Computed properties of YRuIrGa2 (I-4m2)

YRuIrGa2 was derived from LaRuIrGa2 (I-4m2) by replacing La by Y.

The geometry is from r2SCAN (our DFT code, 500 eV cutoff) under symmetry constraints. Values from the hybrid HSE06 (our DFT code) follow a separate relaxation.

Computing times, on virtual CPUs of a shared AMD EPYC server
Method | k-points | One run
r2SCAN (our DFT code) | 9×9×9 | 58 s on 1 CPU
r2SCAN+SOC (our DFT code) | 9×9×9 | 1.8 min on 1 CPU
HSE06 (our DFT code) | 7×7×7 | 55 s on 4 CPUs
One run is the wall time to compute the 5-atom cell from scratch, at fixed geometry with those k-points, plus any analysis of its bands, orbitals and charges, which differs between methods.

The plasma energy is the unscreened one, from the bands' slopes on the Fermi surface, which was sampled on a fine grid of its own, and not on the k-mesh. It is not the plasmon's energy, which is shifted by transitions between bands. Among metals that have been measured, Drude fits to optical data mostly come within 10% of such values for simple and noble metals. They are up to about 40% lower for transition metals and their compounds, and lower still for strongly correlated ones. The mean over directions is a root mean square. Spin-orbit coupling can matter with Ir: in tests on metals with 5d elements, it lowered the plasma energy by 5% typically and 17% at most. The resistivity is only the part that phonons cause in a perfect, ordered crystal, by the Boltzmann equation with harmonic phonons and no thermal expansion. In tests, half of 74 compounds measured 1.1 to 2 times r2SCAN's value, or 1.2 to 2.1 times PBEsol's, in part from their defects. A quarter measured more, carbides often several times as much, and a few about a third less than was computed. Spin-orbit coupling is left out, and can matter with Ir: in tests with Ta, W, Re, Ir and Pt, leaving it out put the resistivity 4 to 36% low. The mean over directions is the inverse of the mean conductivity, and is near a polycrystal's value. HSE06 tends to make a metal's bands too wide and its moments too large, so a GGA is often nearer to measurement.

{"space_group": "I-4m2 (No. 119)", "abc_angstrom": [4.333, 4.333, 9.485], "angles": [90, 90, 90], "sites": [["Ga", "4e", 0, 0, 0.3686], ["Ru", "2d", 0.5, 0, 0.25], ["Y", "2a", 0, 0, 0], ["Ir", "2c", 0, 0.5, 0.25]]}

At 0 K, r2SCAN finds no imaginary vibration in a supercell of 135 atoms.

Property | Method and value
Formation energy (eV/atom) | r2SCAN gives −0.653, HSE06 gives −0.718
Volume per atom (Å³) | r2SCAN gives 17.81, HSE06 gives 17.85
Resistivity from phonons at 300 K (mean over directions), in μΩ cm | r2SCAN gives 54.1
Drude plasma energy (mean over directions), in eV | r2SCAN gives 2.33

It has no band gap in r2SCAN. It has none in HSE06 either. PBEsol in our DFT code disagrees on the resistivity from phonons at 300 K (mean over directions), giving 71.1 μΩ cm. Local-orbital BLYP in the program SIESTA disagrees on the volume per atom, giving 19.16 Å³.